Computed properties of Pd2CuAu (P3m1)

Pd2CuAu was built from Pd2CuIn (P3m1; itself made from Cu by substitution) by replacing In by Au.

How was it computed?
Structure relaxed by PBEsol in a DFT program. Relaxed separately: the machine-learned potential PET-OMat-S.

Computing times, on virtual CPUs of a shared Intel Xeon (Granite Rapids) server
Method | k-points | One run
PBEsol | 16×16×5 | 97 s on 1 CPU
r2SCAN | 16×16×5 | 81 s on 1 CPU
PET-OMat-S | n/a | under 1 s on 1 CPU
One run is the wall time to compute the 4-atom cell from scratch, at fixed geometry with those k-points, plus any analysis of its bands, orbitals and charges, which differs between methods.

The plasma energy is the unscreened one, from the bands' slopes on the Fermi surface, which was sampled on a fine grid of its own, and not on the k-mesh. It is not the plasmon's energy, which is shifted by transitions between bands. Among metals that have been measured, Drude fits to optical data mostly come within 10% of such values for simple and noble metals. They are up to about 40% lower for transition metals and their compounds, and lower still for strongly correlated ones. The mean over directions is a root mean square. Spin-orbit coupling can matter with Au: in tests on metals with 5d elements, it lowered the plasma energy by 5% typically and 17% at most. The resistivity is only the part that phonons cause in a perfect, ordered crystal, by the Boltzmann equation with harmonic phonons and no thermal expansion. In tests, half of 39 compounds measured 1.2 to 2 times PBEsol's, in part from their defects. A third measured more, carbides often several times as much, and a few somewhat less. Spin-orbit coupling is left out, and can matter with Au: in tests with Ta, W, Re, Ir and Pt, leaving it out put the resistivity 4 to 36% low. The mean over directions is the inverse of the mean conductivity, and is near a polycrystal's value.

Where are the atoms?
The crystal is trigonal, P3m1 (No. 156), with a = 2.757 Å, c = 8.819 Å. Its sites are Cu 1b (1/3, 2/3, 0.256); Pd 1a (0, 0, 0.487), 1c (2/3, 1/3, 0.745); Au 1a (0, 0, 0.012).

What does the calculation predict?
Property | PBEsol | PET-OMat-S
Formation energy (eV/atom) | −0.024 | −0.046
Volume per atom (Å³) | 14.51 | 15.23
Resistivity from phonons at 300 K (mean over directions), in μΩ cm | 6.0 | n/a
Drude plasma energy (mean over directions), in eV | 5.75 | n/a

It has no band gap in PBEsol, and the states at the Fermi level are mainly Pd d.

What is known of its stability?
At 0 K, PBEsol finds no imaginary vibration in a supercell of 72 atoms.